GdRhH6 (R-3m)

This crystal was derived from LaRhH6 (R-3m) by replacing La by Gd.

Method
The geometry is from PBEsol (our DFT code, 420 eV cutoff) under symmetry constraints. Values from the hybrid HSE06 (our DFT code) follow a separate relaxation.

Computing times, on virtual CPUs of a shared AMD EPYC server
Method | k-points | One run
PBEsol (our DFT code) | 7×7×7 | 18 s on 1 CPU
r2SCAN (VASP) | 7×7×7 | not given
HSE06 (our DFT code) | 4×4×4 | 42 s on 1 CPU
revM06 (VASP) | 4×4×4 | not given
One run is the wall time to compute the 8-atom cell from scratch, at fixed geometry with those k-points, plus any analysis of its bands, orbitals and charges, which differs between methods. Semilocal runs correct the energies, forces and stresses of HSE06 (our DFT code) and revM06 (VASP) for a coarse k-mesh, and a single run's time leaves them out.

PBEsol: Without U the 4f levels lie too near the Fermi level. HSE06: An open 4f shell can settle in one of several states, which need not be the lowest. The HSE06 k-mesh is coarse, which can put its gap about 0.05 eV off. Bulk GdRhH6 was computed with parallel spins. At its relaxed geometry under PBEsol, the lower of two antiparallel starts ends within 15 meV per magnetic atom, so the true order is left open.

Properties
Method | Band gap (eV) | Formation energy (eV/atom) | Spin moment per atom (μB) | Volume per atom (Å³)
PBEsol | 0.45 | −0.470 | 0.88 | 8.03
HSE06 | 1.79 | −0.499 | 0.88 | 8.37

In PBEsol the valence edge is mainly H s; the conduction edge is mainly Gd f. revM06 typically makes a semiconductor's gap 1.3 eV too wide. The hybrid revM06 in the program VASP disagrees on the band gap, giving 3.52 eV. The machine-learned potential SevenNet-0 disagrees on the volume per atom, giving 8.99 Å³.

Stability
At 0 K, PBEsol finds no imaginary vibration at the zone centre, though the machine-learned potential SevenNet-0 finds it unstable, with imaginary vibration at the zone centre (down to 75i cm⁻¹).

Structure
data_GdRhH6
_symmetry_space_group_name_H-M 'R-3m'
_symmetry_Int_Tables_number 166
_cell_length_a 4.427
_cell_length_b 4.427
_cell_length_c 11.352
_cell_angle_alpha 90
_cell_angle_beta 90
_cell_angle_gamma 120
loop_
_atom_site_label
_atom_site_fract_x
_atom_site_fract_y
_atom_site_fract_z
H1 0.5126 0.0252 0.0876
Rh1 0 0 0.5
Gd1 0 0 0